Relaxed structures: Ag2SnSe3

Films of Ag2SnSe3 with (010) faces were cut to different thicknesses. Each has the bulk's composition, and bare surfaces. Indices refer to the conventional cell of the ordered crystal (Fdd2). On the cubic axes of the simpler crystal in which Ag and Sn aren't told apart, (010) is of the type {110}. The in-plane lattice was held at the bulk's, and all atoms relaxed.

The (010) surface of Ag2SnSe3 (Fdd2), 6.4 Å film, relaxed in PBEsol:
12
Lattice="7.2722 0 0 -2.3165 6.8934 0 0 0 17.5153" pbc="T T F"
Se 3.748 2.464 6.366
Se -0.978 6.005 6.365
Sn 3.448 0.137 7.261
Ag 5.84 3.647 7.336
Se 2.806 5.826 8.696
Se 0.327 2.377 8.819
Ag 2.948 3.109 8.758
Ag -1.843 6.553 8.758
Ag 3.359 0.196 10.18
Sn 5.924 3.581 10.254
Se 3.814 2.556 11.149
Se -1.049 5.908 11.15

The (010) surface of Ag2SnSe3 (Fdd2), 12.8 Å film, relaxed in PBEsol:
24
Lattice="7.2722 0 0 -2.3165 6.8934 0 0 0 23.9316" pbc="T T F"
Se -0.96 6.166 6.336
Se 3.982 2.569 6.443
Sn 3.382 0.325 7.38
Ag -1.237 3.871 7.385
Ag 2.452 3.074 8.425
Ag -2.168 6.461 8.583
Se 2.61 5.747 8.717
Se 0.083 2.275 8.923
Se 3.88 2.539 10.809
Ag 1.431 6.774 10.795
Sn -0.902 3.462 10.944
Se -1.069 5.989 10.908
Sn 2.734 3.462 12.987
Se 2.567 5.989 13.023
Se 0.244 2.539 13.123
Ag -2.206 6.774 13.136
Se 3.719 2.275 15.009
Se -1.026 5.747 15.215
Ag 1.468 6.461 15.349
Ag 6.088 3.074 15.507
Ag 2.399 3.871 16.547
Sn 7.018 0.325 16.552
Se 0.346 2.569 17.489
Se 2.677 6.166 17.596

The (010) surface of Ag2SnSe3 (Fdd2), 19.2 Å film, relaxed in PBEsol:
36
Lattice="7.2722 0 0 -2.3165 6.8934 0 0 0 30.3479" pbc="T T F"
Se -0.97 5.735 6.404
Se 3.521 2.423 6.554
Sn 3.248 0.097 7.462
Ag 5.653 3.457 7.454
Ag 0.485 0.082 8.479
Se 2.922 6.077 8.721
Ag 2.864 3.492 8.824
Se 0.321 2.609 8.935
Ag 1.188 6.493 10.554
Se -1.275 5.919 10.896
Se 3.862 2.353 11
Sn -0.976 3.392 10.973
Se 2.406 5.967 12.876
Se 0.204 2.426 13.118
Sn 2.656 3.455 13.079
Ag 4.883 6.64 13.156
Se 3.735 2.459 15.14
Ag -1.145 3.437 15.174
Se -0.98 6.016 15.208
Ag 1.551 6.727 15.174
Se 0.243 2.481 17.23
Ag 2.695 3.596 17.192
Sn 5.005 6.722 17.268
Se 2.544 6.159 17.472
Se -0.839 5.93 19.348
Sn -1.048 3.291 19.375
Se 3.733 2.77 19.452
Ag 3.974 0.253 19.794
Se 0.107 2.311 21.413
Ag 5.036 6.513 21.524
Se 2.604 5.635 21.627
Ag 2.554 2.961 21.869
Sn 3.42 0.337 22.885
Ag 5.958 3.881 22.894
Se -1.014 6.23 23.794
Se 4.004 2.539 23.944
